Computed properties of Y6P2SbAs3 (Cm)

This crystal was derived from Y3PSb2 (P-3m1) by replacing 75% of the Sb by As in an ordered pattern.

The DFT code relaxed the cell in r2SCAN, with the DFT code's soft PAW datasets, plane waves to 500 eV, Gaussian smearing of 0.1 eV. A copy was also relaxed with PBEsol and the machine-learned potential PET-OMAD-S.

Computing times, on virtual CPUs of a shared AMD EPYC server
Method | k-points | One run
r2SCAN | 7×7×7 | 3.3 min on 2 CPUs
PBEsol | 7×7×7 | 3.1 min on 1 CPU
HSE06 | 7×7×7 | 2.8 min on 16 CPUs
PET-OMAD-S | n/a | under 1 s on 1 CPU
One run is the wall time to compute the 12-atom cell from scratch, at fixed geometry with those k-points, plus any analysis of its bands, orbitals and charges, which differs between methods.

The formation energy's elemental references include orthorhombic P. The density of states is a broadened average over interpolated bands, and can be 20% or more from the value at the Fermi level itself.

data_Y6P2SbAs3
_symmetry_space_group_name_H-M 'Cm'
_symmetry_Int_Tables_number 8
_cell_length_a 21.489
_cell_length_b 4.121
_cell_length_c 7.156
_cell_angle_alpha 90
_cell_angle_beta 109.41
_cell_angle_gamma 90
loop_
_atom_site_label
_atom_site_fract_x
_atom_site_fract_y
_atom_site_fract_z
P1 0.2528 0 0.2543
P2 0.7504 0 0.749
Y1 0.9979 0 0.007
Y2 0.4946 0 0.4853
Y3 0.1714 0 0.4956
Y4 0.6745 0 0.0173
Y5 0.8318 0 0.503
Y6 0.3298 0 0.9918
As1 0.4155 0 0.75
As2 0.9125 0 0.2445
As3 0.5844 0 0.2511
Sb1 0.0844 0 0.751

At 0 K, PET-OMAD-S finds no imaginary vibration in a supercell of 24 atoms. Its r2SCAN energy of mixing from Y3PSb2 and Y3PAs2 in the P-3m1 structure is +13 meV/atom.

Formation energy (eV/atom): r2SCAN gives −1.764, PBEsol gives −1.539, PET-OMAD-S gives −1.544
Volume per atom (Å³): r2SCAN gives 24.91, PBEsol gives 23.90, PET-OMAD-S gives 23.90
Bulk modulus (GPa): PET-OMAD-S gives 80
Density of states within 0.4 eV of E_F (states/eV per atom): r2SCAN gives 0.11, PBEsol gives 0.16

It has no band gap in r2SCAN. It has none in HSE06 either.